Crystal record: Co2Ag2Sn3 (Amm2)

This crystal was modelled from Ni2Cu2Sn3 (Cm; itself made from Cu by substitution) by replacing Cu by Ag, then replacing Ni by Co.

We optimised the atoms and lattice with plane-wave PBEsol in our DFT code, keeping the symmetry. We then ran the hybrid HSE06 (our DFT code) and r2SCAN (VASP) on the result. For comparison we relaxed it with the machine-learned potential PET-OMat-S.

Computing times, on virtual CPUs of a shared AMD EPYC server
Method | k-points | One run
PBEsol (our DFT code) | 9×9×9 | 3.6 min on 1 CPU
r2SCAN (VASP) | 9×9×9 | not given
HSE06 (our DFT code) | 7×7×7 | 3.4 min on 12 CPUs
HSE03 (our DFT code) | 7×7×7 | 2.3 min on 12 CPUs
PET-OMat-S | n/a | under 1 s on 1 CPU
One run is the wall time to compute the 7-atom cell from scratch, at fixed geometry with those k-points, plus any analysis of its bands, orbitals and charges, which differs between methods.

A machine-learned potential finds that this structure, once disturbed, distorts and gains at least 138 meV per atom. HSE06 tends to make a metal's bands too wide and its moments too large, so a GGA is often nearer to measurement. The density of states is a broadened average over interpolated bands, and can be 20% or more from the value at the Fermi level itself. Bulk Co2Ag2Sn3 was computed with parallel spins. At its relaxed geometry under PBEsol, one antiparallel start ends within 15 meV per magnetic atom, so the true order is left open.

Property | PBEsol | HSE06 | PET-OMat-S | r2SCAN
Formation energy (eV/atom) | 0.220 | n/a | 0.243 | n/a
Spin moment per atom (μB) | 0.18 | 0.48 | n/a | 0.39
Volume per atom (Å³) | 18.42 | n/a | 19.57 | n/a
Density of states at E_F (states/eV per atom) | 0.87 | 0.29 | n/a | 0.61

It has no band gap in PBEsol, and the states at the Fermi level are mainly Co d. It has none in HSE06 or HSE03 either.

At 0 K, PET-OMat-S finds it unstable, with imaginary vibration at the zone centre (down to 50i cm⁻¹). In PBEsol it is unstable against its elements.

Orthorhombic, Amm2 (No. 38), with a = 3.921 Å, b = 3.929 Å, c = 16.735 Å
Co 2a (0, 0, 0.3777), 2b (1/2, 0, 0.8779)
Ag 2a (0, 0, 0.1431), 2b (1/2, 0, 0.2655)
Sn 2a (0, 0, 0.9754), 2b (1/2, 0, 0.5865), 2a (0, 0, 0.7739)